Relaxed structures: K2H4CoS2O10

In K2H4CoS2O10, every S atom was replaced by Se or Te. Each began in the structure of K2H4CoS2O10, and the atoms and the lattice relaxed within its symmetry.

K2H4CoS2O10 (P-1), spin-polarized, relaxed in PBEsol (VASP):
{"group": "P-1", "cell": {"a": 5.323, "b": 6.463, "c": 7.34, "alpha": 112.93, "beta": 95.87, "gamma": 104.91}, "sites": [["Co", "1a", 0, 0, 0], ["H", "2i", 0.1482, 0.9556, 0.6891], ["H", "2i", 0.1595, 0.1685, 0.3942], ["K", "2i", 0.272, 0.6844, 0.2614], ["O", "2i", 0.027, 0.0181, 0.2896], ["O", "2i", 0.1654, 0.7283, 0.9068], ["O", "2i", 0.2751, 0.4382, 0.6302], ["O", "2i", 0.3724, 0.2592, 0.0856], ["O", "2i", 0.399, 0.8507, 0.6766], ["S", "2i", 0.368, 0.6895, 0.7785]]}

K2H4CoS2O10 (P-1), spin-polarized, relaxed in N12 (VASP):
{"group": "P-1", "cell": {"a": 5.298, "b": 6.502, "c": 7.409, "alpha": 113.49, "beta": 96.1, "gamma": 104.51}, "sites": [["Co", "1a", 0, 0, 0], ["H", "2i", 0.1411, 0.9509, 0.6881], ["H", "2i", 0.1626, 0.1676, 0.3928], ["K", "2i", 0.2676, 0.6845, 0.261], ["O", "2i", 0.0297, 0.0239, 0.2905], ["O", "2i", 0.1755, 0.7329, 0.9079], ["O", "2i", 0.277, 0.4413, 0.6387], ["O", "2i", 0.3711, 0.2576, 0.0906], ["O", "2i", 0.3935, 0.8392, 0.676], ["S", "2i", 0.3695, 0.6888, 0.7797]]}

K2H4CoS2O10 (P-1), spin-polarized, relaxed in LDA+U (GPAW):
{"group": "P-1", "cell": {"a": 5.286, "b": 6.236, "c": 7.072, "alpha": 111.42, "beta": 96.2, "gamma": 105.38}, "sites": [["Co", "1a", 0, 0, 0], ["H", "2i", 0.1527, 0.9711, 0.6858], ["H", "2i", 0.1557, 0.1674, 0.4031], ["K", "2i", 0.2762, 0.682, 0.2638], ["O", "2i", 0.0275, 0.0105, 0.2938], ["O", "2i", 0.1602, 0.721, 0.904], ["O", "2i", 0.2757, 0.4369, 0.6201], ["O", "2i", 0.3752, 0.2622, 0.0823], ["O", "2i", 0.4037, 0.8647, 0.6768], ["S", "2i", 0.3673, 0.6901, 0.7766]]}

K2H4CoSe2O10 (P-1), spin-polarized, relaxed in PBEsol (VASP):
{"group": "P-1", "cell": {"a": 5.554, "b": 6.524, "c": 7.593, "alpha": 113.51, "beta": 96.68, "gamma": 104.03}, "sites": [["Co", "1a", 0, 0, 0], ["H", "2i", 0.1432, 0.9732, 0.6972], ["H", "2i", 0.1485, 0.1661, 0.3883], ["K", "2i", 0.2689, 0.6893, 0.2609], ["O", "2i", 0.0292, 0.0144, 0.2809], ["O", "2i", 0.1514, 0.7286, 0.9136], ["O", "2i", 0.2759, 0.4113, 0.613], ["O", "2i", 0.3486, 0.2518, 0.0775], ["O", "2i", 0.3915, 0.8716, 0.6655], ["Se", "2i", 0.3696, 0.6925, 0.7743]]}

K2H4CoTe2O10 (P-1), spin-polarized, relaxed in N12 (VASP):
{"group": "P-1", "cell": {"a": 6.086, "b": 6.493, "c": 7.165, "alpha": 71.88, "beta": 71.06, "gamma": 78.79}, "sites": [["Co", "1a", 0, 0, 0], ["H", "2i", 0.0925, 0.7143, 0.2902], ["H", "2i", 0.1653, 0.2028, 0.6228], ["K", "2i", 0.307, 0.5601, 0.7512], ["O", "2i", 0.0547, 0.2421, 0.7478], ["O", "2i", 0.0711, 0.1681, 0.1404], ["O", "2i", 0.32, 0.7496, 0.3685], ["O", "2i", 0.3243, 0.1951, 0.4023], ["O", "2i", 0.3602, 0.9008, 0.9553], ["Te", "2i", 0.339, 0.0365, 0.2277]]}

K2H4CoTe2O10 (P-1), spin-polarized, relaxed in LDA+U (GPAW) (doubtful):
{"group": "P-1", "cell": {"a": 5.953, "b": 6.283, "c": 7.201, "alpha": 69.07, "beta": 70.34, "gamma": 77.25}, "sites": [["Co", "1a", 0, 0, 0], ["H", "2i", 0.1053, 0.6943, 0.3115], ["H", "2i", 0.1706, 0.2276, 0.5973], ["K", "2i", 0.3015, 0.5424, 0.7679], ["O", "2i", 0.0499, 0.2642, 0.728], ["O", "2i", 0.0882, 0.1908, 0.1317], ["O", "2i", 0.3273, 0.7456, 0.3813], ["O", "2i", 0.3398, 0.2047, 0.3989], ["O", "2i", 0.3681, 0.8789, 0.9674], ["Te", "2i", 0.345, 0.0447, 0.2331]]}

K2H4CoSe2O10 (P-1), held on the lattice of K2H4CoS2O10, spin-polarized, relaxed in PBEsol (VASP):
{"group": "P-1", "cell": {"a": 5.323, "b": 6.462, "c": 7.34, "alpha": 112.93, "beta": 95.87, "gamma": 104.91}, "sites": [["Co", "1a", 0, 0, 0], ["H", "2i", 0.1486, 0.985, 0.6901], ["H", "2i", 0.1544, 0.1527, 0.3926], ["K", "2i", 0.2875, 0.6871, 0.2496], ["O", "2i", 0.0289, 0.9993, 0.2846], ["O", "2i", 0.121, 0.7169, 0.9001], ["O", "2i", 0.2721, 0.4071, 0.6017], ["O", "2i", 0.3627, 0.2475, 0.0648], ["O", "2i", 0.3963, 0.8709, 0.6544], ["Se", "2i", 0.3594, 0.6883, 0.7658]]}
